Relaxed structures: NaBeAs

In NaBeAs, every As atom was replaced by Sb or Bi. Each began in the structure of NaBeAs, and the atoms and the lattice relaxed within its symmetry.

NaBeAs (P4/nmm), relaxed in HSE06 (VASP):
{"group": "P4/nmm", "origin": 2, "cell": {"a": 3.879, "c": 6.856}, "sites": [["As", "2c", 0.25, 0.25, 0.1928], ["Be", "2a", 0.25, 0.75, 0], ["Na", "2c", 0.25, 0.25, 0.6488]]}

NaBeAs (P4/nmm), relaxed in PBEsol (VASP):
{"group": "P4/nmm", "origin": 2, "cell": {"a": 3.874, "c": 6.837}, "sites": [["As", "2c", 0.25, 0.25, 0.1938], ["Be", "2a", 0.25, 0.75, 0], ["Na", "2c", 0.25, 0.25, 0.6487]]}

NaBeSb (P4/nmm), relaxed in HSE06 (VASP):
{"group": "P4/nmm", "origin": 2, "cell": {"a": 4.185, "c": 7.281}, "sites": [["Be", "2a", 0.25, 0.75, 0], ["Na", "2c", 0.25, 0.25, 0.6512], ["Sb", "2c", 0.25, 0.25, 0.201]]}

NaBeSb (P4/nmm), relaxed in PBEsol (VASP):
{"group": "P4/nmm", "origin": 2, "cell": {"a": 4.176, "c": 7.24}, "sites": [["Be", "2a", 0.25, 0.75, 0], ["Na", "2c", 0.25, 0.25, 0.6516], ["Sb", "2c", 0.25, 0.25, 0.2022]]}

NaBeBi (P4/nmm), relaxed in PBEsol (VASP):
{"group": "P4/nmm", "origin": 2, "cell": {"a": 4.28, "c": 7.364}, "sites": [["Be", "2a", 0.25, 0.75, 0], ["Bi", "2c", 0.25, 0.25, 0.2074], ["Na", "2c", 0.25, 0.25, 0.658]]}

NaBeBi (P4/nmm), relaxed in r2SCAN (VASP):
{"group": "P4/nmm", "origin": 2, "cell": {"a": 4.301, "c": 7.364}, "sites": [["Be", "2a", 0.25, 0.75, 0], ["Bi", "2c", 0.25, 0.25, 0.2089], ["Na", "2c", 0.25, 0.25, 0.6586]]}

NaBeSb (P4/nmm), held on the lattice of NaBeAs, relaxed in HSE06 (VASP):
{"group": "P4/nmm", "origin": 2, "cell": {"a": 3.879, "c": 6.855}, "sites": [["Be", "2a", 0.25, 0.75, 0], ["Na", "2c", 0.25, 0.25, 0.6447], ["Sb", "2c", 0.25, 0.25, 0.2136]]}

NaBeSb (P4/nmm), held on the lattice of NaBeAs, relaxed in PBEsol (VASP):
{"group": "P4/nmm", "origin": 2, "cell": {"a": 3.874, "c": 6.837}, "sites": [["Be", "2a", 0.25, 0.75, 0], ["Na", "2c", 0.25, 0.25, 0.6454], ["Sb", "2c", 0.25, 0.25, 0.2151]]}
